Relaxed structures: Co2Pd5Ni4

In Co2Pd5Ni4, one Co atom in 6 was replaced by Al or Zn. All runs used one cell of 33 atoms, in which the atoms and the lattice relaxed.

Co2Pd5Ni4 (P2/m), spin-polarized, relaxed in PBEsol:
{"group": "P2/m", "cell": {"a": 6.591, "b": 2.603, "c": 8.137, "beta": 95.5}, "sites": [["Co", "2m", 0.4234, 0, 0.3698], ["Ni", "2n", 0.2648, 0.5, 0.5739], ["Ni", "2n", 0.3042, 0.5, 0.1344], ["Pd", "1a", 0, 0, 0], ["Pd", "2m", 0.0434, 0, 0.33], ["Pd", "2m", 0.349, 0, 0.8589]]}

Al substituting for Co in Co2Pd5Ni4 (P2/m), 1 in 6, spin-polarized, relaxed in PBEsol:
33
Lattice="6.599 0 -0.0002 0 7.8183 0 -0.7676 0 8.1194" pbc="T T T"
Pd 0.001 0 0.004
Ni 1.895 1.343 1.063
Ni 1.901 3.909 1.059
Ni 1.895 6.475 1.063
Pd 4.185 0 1.155
Pd 4.191 2.607 1.157
Pd 4.191 5.211 1.157
Pd 0.034 0 2.682
Pd 0.048 2.606 2.673
Pd 0.048 5.212 2.673
Al 2.487 0 2.946
Co 2.516 2.666 3.004
Co 2.516 5.152 3.004
Ni 4.542 1.31 3.475
Ni 4.553 3.909 3.469
Ni 4.542 6.508 3.475
Ni 1.303 1.308 4.676
Ni 1.294 3.909 4.674
Ni 1.303 6.51 4.676
Co 3.334 0 5.145
Co 3.318 2.605 5.114
Co 3.318 5.213 5.114
Pd 5.805 0 5.448
Pd 5.792 2.606 5.443
Pd 5.792 5.212 5.443
Pd 1.645 0 6.977
Ni 3.921 1.306 7.035
Pd 1.643 2.607 6.965
Ni 3.917 3.909 7.028
Pd 1.643 5.211 6.965
Ni 3.921 6.512 7.035
Pd 5.82 2.609 8.113
Pd 5.82 5.209 8.113

Zn substituting for Co in Co2Pd5Ni4 (P2/m), 1 in 6, spin-polarized, relaxed in PBEsol:
33
Lattice="6.607 0 -0.005 0 7.8124 0 -0.7745 0 8.1172" pbc="T T T"
Pd 0.01 0 0.018
Pd 4.2 0 1.139
Ni 1.902 1.352 1.055
Ni 1.905 3.906 1.054
Ni 1.902 6.46 1.055
Pd 4.2 2.605 1.153
Pd 4.2 5.207 1.153
Pd -0.004 0 2.695
Pd 0.048 2.602 2.67
Pd 0.048 5.21 2.67
Zn 2.479 0 2.946
Co 2.517 2.664 3
Co 2.517 5.149 3
Ni 4.541 1.313 3.471
Ni 4.556 3.906 3.463
Ni 4.541 6.499 3.471
Ni 1.296 1.311 4.678
Ni 1.29 3.906 4.671
Ni 1.296 6.501 4.678
Co 3.334 0 5.145
Co 3.318 2.603 5.111
Co 3.318 5.209 5.111
Pd 5.81 0 5.447
Pd 5.792 2.604 5.434
Pd 5.792 5.209 5.434
Pd 1.642 0 6.978
Ni 3.927 1.3 7.029
Pd 1.641 2.605 6.959
Ni 3.919 3.906 7.025
Pd 1.641 5.208 6.959
Ni 3.927 6.512 7.029
Pd 5.825 2.607 8.103
Pd 5.825 5.206 8.103
